Crystal record: RuPdSi2 (Fm-3m)

RuPdSi2 was modelled from RuPdGa2 (Fm-3m) by replacing Ga by Si.

How was it computed?
r2SCAN: meta-GGA DFT (our DFT code), gave the structure
HSE06: hybrid DFT (our DFT code), relaxed for itself

Computing times, on virtual CPUs of a shared AMD EPYC server
Method | k-points | One run
r2SCAN (our DFT code) | 10×10×10 | 13 s on 1 CPU
SCAN+rVV10 (VASP) | 10×10×10 | not given
SCAN (VASP) | 10×10×10 | not given
HISS (our DFT code) | 8×8×8 | 30 s on 2 CPUs
HSE06 (our DFT code) | 8×8×8 | 27 s on 2 CPUs
One run is the wall time to compute the 4-atom cell from scratch, at fixed geometry with those k-points, plus any analysis of its bands, orbitals and charges, which differs between methods.

A machine-learned potential finds that this structure, once disturbed, distorts and gains at least 173 meV per atom. The plasma energy is the unscreened one, from the bands' slopes on the Fermi surface, which was sampled on a fine grid of its own, and not on the k-mesh. It is not the plasmon's energy, which is shifted by transitions between bands. Among metals that have been measured, Drude fits to optical data mostly come within 10% of such values for simple and noble metals. They are up to about 40% lower for transition metals and their compounds, and lower still for strongly correlated ones. The product ρλ of resistivity and mean free path follows from the Fermi surface alone, which was sampled on a fine grid of its own, and not on the k-mesh. It assumes one mean free path λ for all electrons, and gives neither ρ nor λ by itself. The smaller it is, the less resistivity a thin film's or wire's surfaces add. As a guide to real films it is rough: among metals that have been measured, fits to resistivity against thickness match it for some, and are larger for most, at times tenfold. HSE06 tends to make a metal's bands too wide and its moments too large, so a GGA is often nearer to measurement.

Where are the atoms?
The crystal is cubic (Fm-3m). Its primitive cell in POSCAR format:
RuPdSi2
1.0
0 2.9774 2.9774
2.9774 0 2.9774
2.9774 2.9774 0
Si Ru Pd
2 1 1
Direct
0.25 0.25 0.25
0.75 0.75 0.75
0 0 0
0.5 0.5 0.5

What does the calculation predict?
Property | Method and value
Formation energy (eV/atom) | r2SCAN gives −0.217, HSE06 gives −0.339
Volume per atom (Å³) | r2SCAN gives 13.20, HSE06 gives 13.09
Drude plasma energy (mean over directions), in eV | r2SCAN gives 6.89
Resistivity times mean free path, ρλ (mean over directions), in 10⁻¹⁶ Ω m² | r2SCAN gives 6.70

It has no band gap in r2SCAN. It has none in HISS or HSE06 either.

What is known of its stability?
At 0 K, PBEsol in our DFT code finds it unstable against strain.